Relaxed structures: ScInAl2N4

Shear strain was applied to ScInAl2N4 between [001] and [010]. The strain is the decrease of the right angle between them, in hundredths of a radian. Indices refer to the conventional cell of the ordered crystal (P2/m). On the hexagonal axes of the simpler crystal in which Sc and In aren't told apart, [010] is of the type <11-20>. Only the atoms relaxed in the strained cells.

ScInAl2N4 (P2/m), +1.2% shear strain between [001] and [010], relaxed in PBEsol (VASP):
{"group": "P-1", "cell": {"a": 3.059, "b": 5.246, "c": 5.324, "alpha": 70.78, "beta": 89.31, "gamma": 89.77}, "sites": [["Al", "1f", 0.5, 0, 0.5], ["Al", "1g", 0, 0.5, 0.5], ["In", "1e", 0.5, 0.5, 0], ["N", "2i", 0.0002, 0.2377, 0.283], ["N", "2i", 0.4998, 0.7478, 0.2728], ["Sc", "1a", 0, 0, 0]]}

ScInAl2N4 (P2/m), +2.4% shear strain between [001] and [010], relaxed in PBEsol (VASP):
{"group": "P-1", "cell": {"a": 3.059, "b": 5.246, "c": 5.325, "alpha": 70.78, "beta": 88.62, "gamma": 89.55}, "sites": [["Al", "1f", 0.5, 0, 0.5], ["Al", "1g", 0, 0.5, 0.5], ["In", "1e", 0.5, 0.5, 0], ["N", "2i", 0.0004, 0.2377, 0.283], ["N", "2i", 0.4996, 0.7478, 0.2728], ["Sc", "1a", 0, 0, 0]]}

ScInAl2N4 (P2/m), +3.6% shear strain between [001] and [010], relaxed in PBEsol (VASP):
{"group": "P-1", "cell": {"a": 3.059, "b": 5.246, "c": 5.325, "alpha": 70.78, "beta": 87.94, "gamma": 89.32}, "sites": [["Al", "1f", 0.5, 0, 0.5], ["Al", "1g", 0, 0.5, 0.5], ["In", "1e", 0.5, 0.5, 0], ["N", "2i", 0.0007, 0.2376, 0.2829], ["N", "2i", 0.4994, 0.7477, 0.2728], ["Sc", "1a", 0, 0, 0]]}
